Relaxed structures: Na2Se

Hydrostatic pressure was applied to Na2Se. The atoms and the lattice relaxed at each pressure.

Na2Se (Fm-3m), relaxed in vdW-DF (SIESTA):
{"group": "Fm-3m", "cell": {"a": 6.941}, "sites": [["Na", "8c", 0.25, 0.25, 0.25], ["Se", "4a", 0, 0, 0]]}

Na2Se (Fm-3m), at 0.5 GPa, relaxed in PBEsol (Quantum ESPRESSO):
{"group": "Fm-3m", "cell": {"a": 6.718}, "sites": [["Na", "8c", 0.25, 0.25, 0.25], ["Se", "4a", 0, 0, 0]]}

Na2Se (Fm-3m), at 0.5 GPa, relaxed in LDA (VASP):
{"group": "Fm-3m", "cell": {"a": 6.605}, "sites": [["Na", "8c", 0.25, 0.25, 0.25], ["Se", "4a", 0, 0, 0]]}

Na2Se (Fm-3m), at 0.5 GPa, relaxed in vdW-DF (SIESTA):
{"group": "Fm-3m", "cell": {"a": 6.892}, "sites": [["Na", "8c", 0.25, 0.25, 0.25], ["Se", "4a", 0, 0, 0]]}

Na2Se (Fm-3m), at 1 GPa, relaxed in LDA (VASP):
{"group": "Fm-3m", "cell": {"a": 6.571}, "sites": [["Na", "8c", 0.25, 0.25, 0.25], ["Se", "4a", 0, 0, 0]]}

Na2Se (Fm-3m), at 1 GPa, relaxed in vdW-DF (SIESTA):
{"group": "Fm-3m", "cell": {"a": 6.849}, "sites": [["Na", "8c", 0.25, 0.25, 0.25], ["Se", "4a", 0, 0, 0]]}

Na2Se (Fm-3m), at 2 GPa, relaxed in LDA (VASP):
{"group": "Fm-3m", "cell": {"a": 6.51}, "sites": [["Na", "8c", 0.25, 0.25, 0.25], ["Se", "4a", 0, 0, 0]]}

Na2Se (Fm-3m), at 2 GPa, relaxed in vdW-DF (SIESTA):
{"group": "Fm-3m", "cell": {"a": 6.767}, "sites": [["Na", "8c", 0.25, 0.25, 0.25], ["Se", "4a", 0, 0, 0]]}
